Monoclinic PtPdTe2Se2 from first principles

The starting structure is that of PdTeSe (P3m1), with half of the Pd replaced by Pt in one ordered arrangement.

The geometry is from PBE (VASP, 450 eV cutoff) under symmetry constraints. Values from the machine-learned potential PET-OMAD-S follow a separate relaxation.

Computing times, on virtual CPUs of a shared server
Method | k-points | One run
PBE (VASP) | 7×9×5 | 2.7 min on 2 CPUs
r2SCAN (VASP) | 7×9×5 | 5.1 min on 4 CPUs
PET-OMAD-S | n/a | under 1 s on 1 CPU
One run is the wall time to compute the 6-atom cell from scratch, at fixed geometry with those k-points, plus any analysis of its bands, orbitals and charges, which differs between methods.

The density of states is a broadened average over interpolated bands, and can be 20% or more from the value at the Fermi level itself. The k-mesh alone can make changes of about 3% in the density of states, so its trend here is hardly resolved.

Property | PBE | PET-OMAD-S
Formation energy (eV/atom) | −0.342 | −0.359
Volume per atom (Å³) | 23.02 | 21.62
Bulk modulus (GPa) | n/a | 71
Density of states at E_F (states/eV per atom) | 0.41 | n/a

It has no band gap in PBE, and the states at the Fermi level are mainly Te p, Se p and Pd d.

At 0 K, PET-OMAD-S finds no imaginary vibration in a supercell of 48 atoms.

The crystal is monoclinic (Pm). Its primitive cell in POSCAR format:
PtPdTe2Se2
1.0
5.086 0 0.0171
0 3.9562 0
0.023 0 6.8638
Se Pd Te Pt
2 1 2 1
Direct
0.2518 0.5 0.3357
0.2612 0 0.8248
0.011 0 0.1677
0.7396 0.5 0.0006
0.7293 0 0.5052
0.0072 0.5 0.666